Relaxed structures: Ti3Mo2Pt

One point defect at a time was put into Ti3Mo2Pt: Ti vacancy (next to 4 Mo, 4 Pt and 6 Ti); Pt-on-Mo antisite; H interstitial. The perfect cell has 24 atoms. Its lattice was held, and the atoms relaxed.

Ti3Mo2Pt (P4/mmm), relaxed in PBEsol:
{"group": "P4/mmm", "cell": {"a": 3.144, "c": 9.275}, "sites": [["Mo", "2h", 0.5, 0.5, 0.1686], ["Pt", "1d", 0.5, 0.5, 0.5], ["Ti", "1a", 0, 0, 0], ["Ti", "2g", 0, 0, 0.329]]}

Ti3Mo2Pt (P4/mmm), relaxed in r2SCAN+D3(BJ)-ATM:
{"group": "P4/mmm", "cell": {"a": 3.158, "c": 9.331}, "sites": [["Mo", "2h", 0.5, 0.5, 0.1688], ["Pt", "1d", 0.5, 0.5, 0.5], ["Ti", "1a", 0, 0, 0], ["Ti", "2g", 0, 0, 0.3289]]}

A neutral Ti vacancy (next to 4 Mo, 4 Pt and 6 Ti) in Ti3Mo2Pt (P4/mmm), 24-atom cell, relaxed in r2SCAN:
{"group": "I4mm", "cell": {"a": 6.335, "c": 18.711}, "sites": [["Mo", "8c", 0.2417, 0.2417, 0.0863], ["Mo", "8c", 0.2486, 0.2486, 0.4161], ["Pt", "8c", 0.2466, 0.2466, 0.2497], ["Ti", "2a", 0, 0, 0.3318], ["Ti", "2a", 0, 0, 0.4972], ["Ti", "2a", 0, 0, 0.662], ["Ti", "2a", 0, 0, 0.8299], ["Ti", "2a", 0, 0, 0.9971], ["Ti", "4b", 0, 0.5, 0.0018], ["Ti", "4b", 0, 0.5, 0.1675], ["Ti", "4b", 0, 0.5, 0.3354]]}

A neutral Ti vacancy (next to 4 Mo, 4 Pt and 6 Ti) in Ti3Mo2Pt (P4/mmm), 24-atom cell, relaxed in PBEsol:
{"group": "I4mm", "cell": {"a": 6.287, "c": 18.549}, "sites": [["Mo", "8c", 0.2435, 0.2435, 0.086], ["Mo", "8c", 0.2491, 0.2491, 0.4164], ["Pt", "8c", 0.2431, 0.2431, 0.2492], ["Ti", "2a", 0, 0, 0.3333], ["Ti", "2a", 0, 0, 0.4984], ["Ti", "2a", 0, 0, 0.6633], ["Ti", "2a", 0, 0, 0.8288], ["Ti", "2a", 0, 0, 0.9974], ["Ti", "4b", 0, 0.5, 0.0018], ["Ti", "4b", 0, 0.5, 0.1669], ["Ti", "4b", 0, 0.5, 0.3351]]}

A neutral Ti vacancy (next to 4 Mo, 4 Pt and 6 Ti) in Ti3Mo2Pt (P4/mmm), 24-atom cell, relaxed in r2SCAN+D3(BJ)-ATM:
{"group": "I4mm", "cell": {"a": 6.315, "c": 18.662}, "sites": [["Mo", "8c", 0.2417, 0.2417, 0.0863], ["Mo", "8c", 0.2487, 0.2487, 0.4161], ["Pt", "8c", 0.2458, 0.2458, 0.2495], ["Ti", "2a", 0, 0, 0.3321], ["Ti", "2a", 0, 0, 0.4973], ["Ti", "2a", 0, 0, 0.6623], ["Ti", "2a", 0, 0, 0.8296], ["Ti", "2a", 0, 0, 0.9969], ["Ti", "4b", 0, 0.5, 0.0019], ["Ti", "4b", 0, 0.5, 0.1675], ["Ti", "4b", 0, 0.5, 0.3353]]}

A neutral Pt-on-Mo antisite in Ti3Mo2Pt (P4/mmm), 24-atom cell, relaxed in r2SCAN:
{"group": "I4mm", "cell": {"a": 6.335, "c": 18.711}, "sites": [["Mo", "2a", 0, 0, 0.1652], ["Mo", "2a", 0, 0, 0.6648], ["Mo", "2a", 0, 0, 0.8351], ["Mo", "4b", 0, 0.5, 0.166], ["Mo", "4b", 0, 0.5, 0.3355], ["Pt", "2a", 0, 0, 0.0003], ["Pt", "2a", 0, 0, 0.3341], ["Pt", "2a", 0, 0, 0.4977], ["Pt", "4b", 0, 0.5, 0.0001], ["Ti", "8c", 0.2471, 0.2471, 0.7494], ["Ti", "8c", 0.2476, 0.2476, 0.9144], ["Ti", "8c", 0.2494, 0.2494, 0.0861]]}

A neutral Pt-on-Mo antisite in Ti3Mo2Pt (P4/mmm), 24-atom cell, relaxed in PBEsol:
{"group": "I4mm", "cell": {"a": 6.287, "c": 18.549}, "sites": [["Mo", "2a", 0, 0, 0.1657], ["Mo", "2a", 0, 0, 0.6648], ["Mo", "2a", 0, 0, 0.8346], ["Mo", "4b", 0, 0.5, 0.1661], ["Mo", "4b", 0, 0.5, 0.3354], ["Pt", "2a", 0, 0, 0.0005], ["Pt", "2a", 0, 0, 0.3339], ["Pt", "2a", 0, 0, 0.4974], ["Pt", "4b", 0, 0.5, 0.0002], ["Ti", "8c", 0.247, 0.247, 0.7493], ["Ti", "8c", 0.2474, 0.2474, 0.9145], ["Ti", "8c", 0.2496, 0.2496, 0.0861]]}

A neutral Pt-on-Mo antisite in Ti3Mo2Pt (P4/mmm), 24-atom cell, relaxed in r2SCAN+D3(BJ)-ATM:
{"group": "I4mm", "cell": {"a": 6.315, "c": 18.662}, "sites": [["Mo", "2a", 0, 0, 0.1653], ["Mo", "2a", 0, 0, 0.6648], ["Mo", "2a", 0, 0, 0.835], ["Mo", "4b", 0, 0.5, 0.166], ["Mo", "4b", 0, 0.5, 0.3356], ["Pt", "2a", 0, 0, 0.0004], ["Pt", "2a", 0, 0, 0.3341], ["Pt", "2a", 0, 0, 0.4976], ["Pt", "4b", 0, 0.5, 0.0002], ["Ti", "8c", 0.2471, 0.2471, 0.7494], ["Ti", "8c", 0.2476, 0.2476, 0.9143], ["Ti", "8c", 0.2494, 0.2494, 0.0861]]}

A neutral H interstitial in Ti3Mo2Pt (P4/mmm), 24-atom cell, relaxed in r2SCAN:
25
Lattice="0 6.3349 0 -6.3349 0 0 3.1674 3.1674 9.3554" pbc="T T T"
Ti -3.138 3.104 0.002
Ti -6.312 6.272 0.009
Ti -3.191 6.272 0.06
Mo -4.729 1.52 1.592
Mo -1.561 1.516 1.582
Mo -4.729 4.688 1.592
Mo -1.561 4.692 1.582
Ti -3.132 3.104 3.071
Ti 0.037 3.104 3.062
Ti -3.153 6.272 3.082
Ti 0.02 6.272 3.074
Pt -4.72 4.687 4.679
Pt -1.556 4.69 4.668
Pt -4.72 7.856 4.679
Pt -1.556 7.853 4.668
Ti -0.018 3.104 6.237
Ti -3.132 3.104 6.267
Ti -3.105 6.272 6.264
Ti 0.037 6.272 6.268
H 0.926 3.104 7.827
Mo -1.558 4.687 7.769
Mo 1.635 4.75 7.768
Mo 1.635 7.793 7.768
Mo -1.558 7.856 7.769
Ti -3.123 6.272 9.349

A neutral H interstitial in Ti3Mo2Pt (P4/mmm), 24-atom cell, relaxed in PBEsol:
25
Lattice="0 6.2872 0 -6.2872 0 0 3.1436 3.1436 9.2746" pbc="T T T"
Ti -3.111 3.081 0.002
Ti -6.263 6.224 0.008
Ti -3.164 6.224 0.06
Mo -4.693 1.509 1.577
Mo -1.549 1.505 1.565
Mo -4.693 4.652 1.577
Mo -1.549 4.656 1.565
Ti -3.11 3.081 3.046
Ti 0.034 3.081 3.037
Ti 0.019 6.224 3.048
Ti -3.13 6.224 3.056
Pt -4.685 4.653 4.64
Pt -1.548 4.657 4.626
Pt -4.685 7.796 4.64
Pt -1.548 7.792 4.626
Ti -3.112 3.081 6.214
Ti -0.022 3.081 6.176
Ti -3.082 6.224 6.21
Ti 0.035 6.224 6.213
Mo -1.544 4.653 7.705
Mo 1.628 4.718 7.705
Mo 1.628 7.731 7.705
Mo -1.544 7.796 7.705
H 0.912 3.081 7.755
Ti -3.095 6.224 9.271

A neutral H interstitial in Ti3Mo2Pt (P4/mmm), 24-atom cell, relaxed in r2SCAN+D3(BJ)-ATM:
25
Lattice="0 6.3151 0 -6.3151 0 0 3.1576 3.1576 9.331" pbc="T T T"
Ti -3.127 3.094 0.002
Ti -6.291 6.252 0.008
Ti -3.182 6.252 0.06
Mo -4.714 1.516 1.588
Mo -1.557 1.511 1.576
Mo -4.714 4.673 1.588
Mo -1.557 4.678 1.576
Ti -3.121 3.094 3.063
Ti 0.037 3.094 3.054
Ti -3.143 6.252 3.075
Ti 0.02 6.252 3.066
Pt -4.705 4.673 4.667
Pt -1.551 4.676 4.655
Pt -4.705 7.831 4.667
Pt -1.551 7.828 4.655
Ti -0.018 3.094 6.22
Ti -3.095 6.252 6.248
Ti -3.122 3.094 6.251
Ti 0.037 6.252 6.252
Mo -1.553 4.674 7.749
Mo 1.63 4.735 7.748
Mo -1.553 7.83 7.749
Mo 1.63 7.769 7.748
H 0.919 3.094 7.807
Ti -3.112 6.252 9.325
